TiTa2Nb3Ge3 (R3)

TiTa2Nb3Ge3 was derived from TiNb5C3 (R3; itself made from Nb2C by substitution) by replacing C by Ge, then replacing 40% of the Nb by Ta in an ordered pattern.

PBEsol: plane-wave DFT (our DFT code), gave the structure
HSE06: hybrid DFT (our DFT code), relaxed for itself
PET-OMat-S: machine-learned potential, relaxed for itself
r2SCAN: meta-GGA DFT (our DFT code), relaxed for itself

Computing times, on virtual CPUs of a shared AMD EPYC server
Method | k-points | One run
PBEsol (our DFT code) | 7×7×7 | 75 s on 1 CPU
r2SCAN (our DFT code) | 7×7×7 | 69 s on 1 CPU
MS1 (VASP) | 7×7×7 | not given
HSE06 (our DFT code) | 7×7×7 | 1.9 min on 8 CPUs
PET-OMat-S | n/a | under 1 s on 1 CPU
One run is the wall time to compute the 9-atom cell from scratch, at fixed geometry with those k-points, plus any analysis of its bands, orbitals and charges, which differs between methods.

A machine-learned potential finds that this structure, once disturbed, distorts and gains at least 188 meV per atom. HSE06 tends to make a metal's bands too wide and its moments too large, so a GGA is often nearer to measurement. The density of states is a broadened average over interpolated bands, and can be 20% or more from the value at the Fermi level itself.

data_TiTa2Nb3Ge3
_symmetry_space_group_name_H-M 'R3'
_symmetry_Int_Tables_number 146
_cell_length_a 5.683
_cell_length_b 5.683
_cell_length_c 16.971
_cell_angle_alpha 90
_cell_angle_beta 90
_cell_angle_gamma 120
loop_
_atom_site_label
_atom_site_fract_x
_atom_site_fract_y
_atom_site_fract_z
Ge1 0.0008 0.331 0.0001
Ti1 0 0 0.8943
Ta1 0 0 0.5603
Nb1 0.0008 0.6664 0.1063
Ta2 0 0 0.2261

Method | Formation energy (eV/atom) | Volume per atom (Å³) | Density of states within 0.4 eV of E_F (states/eV per atom)
PBEsol | −0.035 | 17.58 | 0.57
HSE06 | −0.057 | 17.92 | 0.38
PET-OMat-S | −0.003 | 18.25 | n/a
r2SCAN | −0.027 | 18.08 | 0.49

It has no band gap in PBEsol, and the states at the Fermi level are mainly Nb d and Ta d. It has none in HSE06 either.

At 0 K, PBEsol finds almost no stiffness against one strain.